Relaxed structures: Na2NiO2

One point defect at a time was put into Na2NiO2: Ni vacancy; Na-on-Ni antisite. The perfect cell has 35 atoms. Its lattice was held, and the atoms relaxed.

Na2NiO2 (Immm), relaxed in r2SCAN:
{"group": "Immm", "cell": {"a": 2.827, "b": 4.541, "c": 9.451}, "sites": [["Na", "4i", 0, 0, 0.3228], ["Ni", "2a", 0, 0, 0], ["O", "4j", 0, 0.5, 0.3689]]}

A neutral Ni vacancy in Na2NiO2 (Immm), 35-atom cell, spin-polarized, relaxed in r2SCAN:
{"group": "C2/m", "cell": {"a": 13.912, "b": 9.451, "c": 7.252, "beta": 117.04}, "sites": [["Na", "4g", 0, 0.2944, 0], ["Na", "8j", 0.0633, 0.1771, 0.7105], ["Na", "8j", 0.152, 0.3307, 0.448], ["Na", "8j", 0.2111, 0.1753, 0.135], ["Ni", "4i", 0.0693, 0.5, 0.7118], ["Ni", "4i", 0.1471, 0, 0.4466], ["Ni", "4i", 0.2125, 0.5, 0.1303], ["O", "4h", 0, 0.3701, 0.5], ["O", "8j", 0.0911, 0.1387, 0.26], ["O", "8j", 0.1386, 0.3679, 0.9224], ["O", "8j", 0.2146, 0.1297, 0.664]]}

A neutral Ni vacancy in Na2NiO2 (Immm), 35-atom cell, spin-polarized, relaxed in PBEsol:
{"group": "C2/m", "cell": {"a": 13.975, "b": 9.401, "c": 7.271, "beta": 117.17}, "sites": [["Na", "4g", 0, 0.2991, 0], ["Na", "8j", 0.0636, 0.1742, 0.7096], ["Na", "8j", 0.1522, 0.3325, 0.4466], ["Na", "8j", 0.2109, 0.1744, 0.1358], ["Ni", "4i", 0.0694, 0.5, 0.7117], ["Ni", "4i", 0.1454, 0, 0.4408], ["Ni", "4i", 0.2128, 0.5, 0.1311], ["O", "4h", 0, 0.3712, 0.5], ["O", "8j", 0.0895, 0.1404, 0.2574], ["O", "8j", 0.1388, 0.3689, 0.9216], ["O", "8j", 0.2141, 0.1288, 0.6624]]}

A neutral Na-on-Ni antisite in Na2NiO2 (Immm), 35-atom cell, spin-polarized, relaxed in r2SCAN:
{"group": "C2/m", "cell": {"a": 13.912, "b": 9.451, "c": 7.252, "beta": 117.04}, "sites": [["Na", "2a", 0, 0, 0], ["Na", "4g", 0, 0.3146, 0], ["Na", "8j", 0.0645, 0.1814, 0.7054], ["Na", "8j", 0.1517, 0.331, 0.4454], ["Na", "8j", 0.2139, 0.1809, 0.1399], ["Ni", "4i", 0.0701, 0.5, 0.7121], ["Ni", "4i", 0.1461, 0, 0.4439], ["Ni", "4i", 0.2148, 0.5, 0.1324], ["O", "4h", 0, 0.371, 0.5], ["O", "8j", 0.087, 0.1428, 0.2517], ["O", "8j", 0.1406, 0.3684, 0.9229], ["O", "8j", 0.2135, 0.1298, 0.6596]]}

A neutral Na-on-Ni antisite in Na2NiO2 (Immm), 35-atom cell, spin-polarized, relaxed in PBEsol:
{"group": "C2/m", "cell": {"a": 13.975, "b": 9.401, "c": 7.271, "beta": 117.17}, "sites": [["Na", "2a", 0, 0, 0], ["Na", "4g", 0, 0.3165, 0], ["Na", "8j", 0.064, 0.1794, 0.7052], ["Na", "8j", 0.152, 0.3329, 0.4445], ["Na", "8j", 0.2139, 0.1793, 0.1402], ["Ni", "4i", 0.07, 0.5, 0.712], ["Ni", "4i", 0.146, 0, 0.444], ["Ni", "4i", 0.2148, 0.5, 0.132], ["O", "4h", 0, 0.3717, 0.5], ["O", "8j", 0.0874, 0.1432, 0.2521], ["O", "8j", 0.1403, 0.3691, 0.9224], ["O", "8j", 0.213, 0.1294, 0.6601]]}
